Relaxed structures: CdHg6Te7

One point defect at a time was put into CdHg6Te7: Te vacancy (site 7 of 7); Hg vacancy (site 6 of 6). The perfect cell has 42 atoms. Its lattice was held, and the atoms relaxed.

A neutral Te vacancy (site 7 of 7) in CdHg6Te7 (Cm), 42-atom cell, relaxed in r2SCAN:
41
Lattice="0 -8.0538 0 -6.9748 -4.0269 0 0 2.6846 -26.5359" pbc="T T T"
Te -4.676 -8.062 -25.277
Te -2.344 -4.03 -25.277
Hg -6.599 -3.885 -25.106
Hg -4.63 -8.041 -21.92
Hg -2.288 -4.022 -21.921
Te -2.105 -6.815 -21.82
Te -6.948 -6.469 -21.816
Te -4.809 -2.784 -21.812
Hg -2.247 -6.74 -19.004
Hg -6.954 -6.639 -18.999
Hg -4.687 -2.713 -18.993
Te -6.957 -9.347 -17.985
Te -4.592 -5.387 -17.984
Te -2.342 -1.357 -17.984
Hg -6.968 -9.386 -15.173
Hg -4.634 -5.372 -15.173
Hg -2.323 -1.342 -15.172
Te -4.644 -8.052 -14.173
Te -6.967 -4.025 -14.199
Te -2.318 -4.024 -14.174
Cd -4.66 -8.058 -11.357
Cd -2.335 -4.031 -11.359
Cd -0.009 -0.005 -11.382
Te -2.331 -6.718 -10.403
Te -4.664 -2.691 -10.403
Te -0.012 -2.686 -10.395
Hg -2.344 -6.725 -7.582
Hg -4.678 -2.694 -7.581
Hg -0.031 -2.692 -7.574
Te -4.676 -5.382 -6.596
Te -0.025 -5.376 -6.585
Te -2.353 -1.353 -6.582
Hg -0.037 -5.519 -3.78
Hg -4.58 -5.325 -3.795
Hg -2.488 -1.286 -3.776
Te -4.764 -8.024 -2.77
Te -2.296 -4.002 -2.792
Te -0.038 -0.101 -2.782
Hg -4.154 -8.359 -0.078
Hg -0.025 -7.435 -0.102
Hg -2.964 -4.387 -0.131

A neutral Te vacancy (site 7 of 7) in CdHg6Te7 (Cm), 42-atom cell, relaxed in PBEsol:
41
Lattice="0.0003 -7.9774 0 -6.9088 -3.9885 0 0 2.6591 -26.257" pbc="T T T"
Hg -4.23 -5.549 -26.245
Te -4.626 -7.987 -24.971
Te -2.302 -3.996 -24.975
Hg -6.184 -3.672 -24.649
Hg -4.584 -7.958 -21.789
Hg -2.255 -3.98 -21.793
Te -2.06 -6.761 -21.627
Te -6.88 -6.371 -21.622
Te -4.783 -2.767 -21.622
Hg -2.256 -6.665 -18.835
Hg -6.896 -6.606 -18.83
Hg -4.636 -2.681 -18.809
Te -6.902 -9.27 -17.822
Te -4.565 -5.337 -17.822
Te -2.32 -1.343 -17.828
Hg -6.907 -9.297 -15.026
Hg -4.595 -5.324 -15.026
Hg -2.308 -1.332 -15.033
Te -6.907 -3.99 -14.068
Te -4.604 -7.978 -14.039
Te -2.302 -3.987 -14.043
Cd -0.015 -0.009 -11.269
Cd -4.622 -7.984 -11.242
Cd -2.319 -3.996 -11.246
Te -2.314 -6.657 -10.298
Te -4.626 -2.668 -10.297
Te -0.019 -2.664 -10.29
Hg -2.326 -6.669 -7.494
Hg -4.64 -2.67 -7.493
Hg -0.047 -2.676 -7.487
Te -4.642 -5.339 -6.533
Te -0.032 -5.333 -6.503
Te -2.342 -1.344 -6.497
Hg -0.043 -5.439 -3.708
Hg -4.594 -5.314 -3.749
Hg -2.454 -1.295 -3.699
Te -2.315 -3.989 -2.769
Te -4.721 -7.962 -2.704
Te -0.05 -0.094 -2.737
Hg -2.932 -4.349 -0.113
Hg -0.011 -7.468 -0.046

A neutral Hg vacancy (site 6 of 6) in CdHg6Te7 (Cm), 42-atom cell, relaxed in r2SCAN:
41
Lattice="0 -8.0538 0 -6.9748 -4.0269 0 0 2.6846 -26.5359" pbc="T T T"
Hg -4.726 -5.325 -26.379
Hg -2.249 -1.298 -26.379
Hg 0 2.602 -26.379
Te -4.649 -8.053 -25.522
Te -2.326 -4.026 -25.522
Te 0 0.002 -25.319
Hg -4.651 -8.058 -22.466
Hg -2.324 -4.031 -22.466
Te -2.155 -6.814 -21.945
Te -4.82 -2.787 -21.945
Te 0 -2.491 -21.944
Hg -2.381 -6.681 -19.173
Hg -4.594 -2.655 -19.173
Hg 0 -2.749 -19.17
Te -4.669 -5.359 -18.099
Te 0 -5.394 -18.1
Te -2.306 -1.332 -18.099
Hg -4.644 -5.373 -15.274
Hg 0 -5.362 -15.276
Hg -2.331 -1.346 -15.274
Te -4.65 -8.054 -14.26
Te -2.325 -4.027 -14.26
Te 0 0 -14.271
Cd -4.651 -8.052 -11.408
Cd -2.323 -4.025 -11.408
Cd 0 0 -11.42
Te -2.323 -6.711 -10.446
Te -4.651 -2.684 -10.447
Te 0 -2.681 -10.441
Hg -2.324 -6.712 -7.58
Hg -4.651 -2.685 -7.58
Hg 0 -2.683 -7.57
Te -4.647 -5.367 -6.597
Te 0 -5.37 -6.597
Te -2.327 -1.341 -6.596
Hg -4.647 -5.366 -3.719
Hg 0 -5.371 -3.72
Hg -2.328 -1.339 -3.719
Te -4.654 -8.05 -2.757
Te -2.32 -4.023 -2.757
Te 0 -0.003 -2.758

A neutral Hg vacancy (site 6 of 6) in CdHg6Te7 (Cm), 42-atom cell, relaxed in PBEsol:
41
Lattice="0.0003 -7.9774 0 -6.9088 -3.9885 0 0 2.6591 -26.257" pbc="T T T"
Hg -4.703 -5.261 -26.077
Hg -2.206 -1.272 -26.077
Hg 0 2.551 -26.077
Te -4.605 -7.975 -25.259
Te -2.304 -3.986 -25.259
Te 0 0.003 -24.936
Hg -4.609 -7.981 -22.294
Hg -2.299 -3.992 -22.294
Te -2.117 -6.759 -21.756
Te -4.791 -2.77 -21.755
Te 0.001 -2.442 -21.755
Hg -2.337 -6.63 -18.99
Hg 0.001 -2.701 -18.989
Hg -4.57 -2.641 -18.989
Te -4.616 -5.313 -17.936
Te 0.001 -5.332 -17.937
Te -2.292 -1.325 -17.936
Hg -4.6 -5.322 -15.125
Hg 0.001 -5.313 -15.126
Hg -2.308 -1.334 -15.125
Te -4.606 -7.977 -14.123
Te -2.302 -3.989 -14.123
Te 0.001 0 -14.135
Cd -4.608 -7.975 -11.292
Cd -2.301 -3.987 -11.292
Cd 0 -0.002 -11.304
Te -2.301 -6.648 -10.333
Te -4.607 -2.659 -10.333
Te 0 -2.656 -10.324
Hg -2.302 -6.649 -7.488
Hg -4.607 -2.66 -7.488
Hg 0 -2.659 -7.474
Te -4.602 -5.316 -6.506
Te 0 -5.321 -6.506
Te -2.307 -1.327 -6.506
Hg -4.601 -5.315 -3.657
Hg 0 -5.324 -3.657
Hg -2.309 -1.326 -3.657
Te -4.614 -7.971 -2.693
Te -2.295 -3.982 -2.694
Te -0.001 -0.008 -2.694
